Li3CrAl2O6 (P21/c)

The starting structure is that of Li3ScB2O6 (P21/c), with Sc replaced by Cr, and B replaced by Al.

Method
VASP relaxed the atoms and the lattice in PBE+U, with PBE PAW potentials (Li_sv, O, Al, Cr_pv), a 520 eV cutoff, Gaussian smearing of 0.05 eV, U = 3.7 eV on Cr d and 5×4×3 k-points along the computed cell's own vectors. r2SCAN was run once at that geometry, with no U, from the same starting spins. Its potential for Cr has the 3p shell in the core. The spins are collinear and spin–orbit coupling is left out, so no moment has an orbital part. An atom's moment is the part within a sphere round it, so the atoms' moments needn't add up to the cell's. In a test, such moments on V to Ni lay typically 0.2 to 0.4 μB from measured ordered moments. In a test, a search of spin orders like the one below ended with antiparallel spins for three in four known antiferromagnets, and with parallel ones for seven in eight ferromagnets.

Computing times, on virtual CPUs of a shared Intel Xeon server
Method | k-points | Work | Runs | Total CPU time
PBE+U (VASP) | 5×4×3 | 1 cell of 24 atoms, relaxed | 3 | 62 min
r2SCAN (VASP) | 5×4×3 | 1 cell of 24 atoms, fixed geometry | 1 | 79 min
A total includes any relaxation, mostly from another method's geometry, and further runs for band edges, spin states, other properties or references, whose cells and meshes can differ.

A machine-learned potential finds that the relaxed structure, once disturbed, distorts and gains about 15 meV per atom or more. The PBE+U formation energy is against the pure elements, each relaxed by the same method but with no U on Cr. It includes the fitted corrections of Wang et al. (2021) that the Materials Project uses: −0.687 eV for each O and −1.999 eV for each Cr. In a test on known compounds, such values lay typically 0.05 eV per atom from measured enthalpies, and over 0.18 in one case of ten. It doesn't show whether the crystal is stable against other compounds.

Structure
The crystal is monoclinic (P21/c). Its 24-atom cell in JSON:
{"lattice_angstrom": [[5.0482, 0.0, 0.2255], [0.0, 5.6275, 0.0], [-4.5624, 0.0, 8.6775]], "species": ["Li", "Li", "Li", "Li", "Li", "Li", "O", "O", "O", "O", "O", "O", "O", "O", "O", "O", "O", "O", "Al", "Al", "Al", "Al", "Cr", "Cr"], "fractional": [[0.7677, 0.2769, 0.1991], [0.7677, 0.2231, 0.6991], [0.2323, 0.7769, 0.3009], [0.2323, 0.7231, 0.8009], [0.0, 0.5, 0.0], [0.0, 0.0, 0.5], [0.5819, 0.5461, 0.2907], [0.5819, 0.9539, 0.7907], [0.7591, 0.2301, 0.513], [0.2409, 0.7301, 0.987], [0.1215, 0.2931, 0.3705], [0.4181, 0.4539, 0.7093], [0.2409, 0.7699, 0.487], [0.7591, 0.2699, 0.013], [0.4181, 0.0461, 0.2093], [0.1215, 0.2069, 0.8705], [0.8785, 0.7931, 0.1295], [0.8785, 0.7069, 0.6295], [0.5586, 0.7254, 0.6531], [0.4414, 0.2254, 0.8469], [0.4414, 0.2746, 0.3469], [0.5586, 0.7746, 0.1531], [0.0, 0.5, 0.5], [0.0, 0.0, 0.0]]}

Spin moments in μB, in the same order of atoms:
PBE+U: 0.00 0.00 0.00 0.00 0.00 0.00 −0.02 −0.02 0.00 0.00 0.00 −0.02 0.00 0.00 −0.02 0.00 0.00 0.00 0.00 0.00 0.00 0.00 2.93 2.93
r2SCAN: 0.00 0.00 0.00 0.00 0.00 0.00 −0.02 −0.02 0.01 0.01 0.01 −0.02 0.01 0.01 −0.02 0.01 0.01 0.01 0.00 0.00 0.00 0.00 2.88 2.88

Results
Property | Method and value
Net spin moment of the 24-atom cell | PBE+U gives 6.00 μB, r2SCAN gives 6.00 μB
Formation energy | PBE+U gives −2.709 eV/atom
Volume | PBE+U gives 10.51 Å³ per atom

In PBE+U the state given has parallel spins, and a gap at the computed k-points. Its spins started with sizes of 4 μB on Cr. The crystal was first relaxed from a start with parallel spins, and one other pattern of signs was then tried at that geometry. The first state is the one given. The other had antiparallel spins that cancel, and lay 1 meV per atom of Cr above it. So small a difference leaves the true order open. The relaxation kept the symmetry of the atoms and their starting spins. Any distortions of under 0.02 Å were then averaged out.